Relaxed structures: CoNiSi4

Biaxial strain was applied to CoNiSi4 in the (001) plane. Positive strain is tensile. The atoms and the rest of the lattice relaxed, so that the only stress is the imposed one.

CoNiSi4 (P4/mmm), -1.2% biaxial strain in the (001) plane, relaxed in PBE (VASP):
{"group": "P4/mmm", "cell": {"a": 3.755, "c": 5.468}, "sites": [["Co", "1a", 0, 0, 0], ["Ni", "1d", 0.5, 0.5, 0.5], ["Si", "4i", 0, 0.5, 0.2453]]}

CoNiSi4 (P4/mmm), -2.4% biaxial strain in the (001) plane, relaxed in PBE (VASP):
{"group": "P4/mmm", "cell": {"a": 3.71, "c": 5.553}, "sites": [["Co", "1a", 0, 0, 0], ["Ni", "1d", 0.5, 0.5, 0.5], ["Si", "4i", 0, 0.5, 0.245]]}

CoNiSi4 (P4/mmm), -3.6% biaxial strain in the (001) plane, relaxed in PBE (VASP):
{"group": "P4/mmm", "cell": {"a": 3.664, "c": 5.641}, "sites": [["Co", "1a", 0, 0, 0], ["Ni", "1d", 0.5, 0.5, 0.5], ["Si", "4i", 0, 0.5, 0.2448]]}

CoNiSi4 (P4/mmm), -3.6% biaxial strain in the (001) plane, other dimensions held, relaxed in PBE (VASP):
{"group": "P4/mmm", "cell": {"a": 3.664, "c": 5.391}, "sites": [["Co", "1a", 0, 0, 0], ["Ni", "1d", 0.5, 0.5, 0.5], ["Si", "4i", 0, 0.5, 0.2457]]}
